Relaxed structures: TaWTe4

Biaxial strain was applied to TaWTe4 in the (0001) plane. Positive strain is tensile. The atoms and the rest of the lattice relaxed, so that the only stress is the imposed one.

TaWTe4 (P-6m2), -1% biaxial strain in the (0001) plane, relaxed in rev-vdW-DF2 (VASP):
{"group": "P-6m2", "cell": {"a": 3.568, "c": 14.039}, "sites": [["Ta", "1b", 0, 0, 0.5], ["Te", "2g", 0, 0, 0.1289], ["Te", "2i", "2/3", "1/3", 0.3664], ["W", "1e", "2/3", "1/3", 0]]}

TaWTe4 (P-6m2), -2% biaxial strain in the (0001) plane, relaxed in rev-vdW-DF2 (VASP):
{"group": "P-6m2", "cell": {"a": 3.532, "c": 14.109}, "sites": [["Ta", "1b", 0, 0, 0.5], ["Te", "2g", 0, 0, 0.1293], ["Te", "2i", "2/3", "1/3", 0.366], ["W", "1e", "2/3", "1/3", 0]]}

TaWTe4 (P-6m2), -3% biaxial strain in the (0001) plane, relaxed in rev-vdW-DF2 (VASP):
{"group": "P-6m2", "cell": {"a": 3.496, "c": 14.181}, "sites": [["Ta", "1b", 0, 0, 0.5], ["Te", "2g", 0, 0, 0.1297], ["Te", "2i", "2/3", "1/3", 0.3655], ["W", "1e", "2/3", "1/3", 0]]}

TaWTe4 (P-6m2), -3% biaxial strain in the (0001) plane, other dimensions held, relaxed in rev-vdW-DF2 (VASP):
{"group": "P-6m2", "cell": {"a": 3.496, "c": 13.963}, "sites": [["Ta", "1b", 0, 0, 0.5], ["Te", "2g", 0, 0, 0.1315], ["Te", "2i", "2/3", "1/3", 0.3637], ["W", "1e", "2/3", "1/3", 0]]}
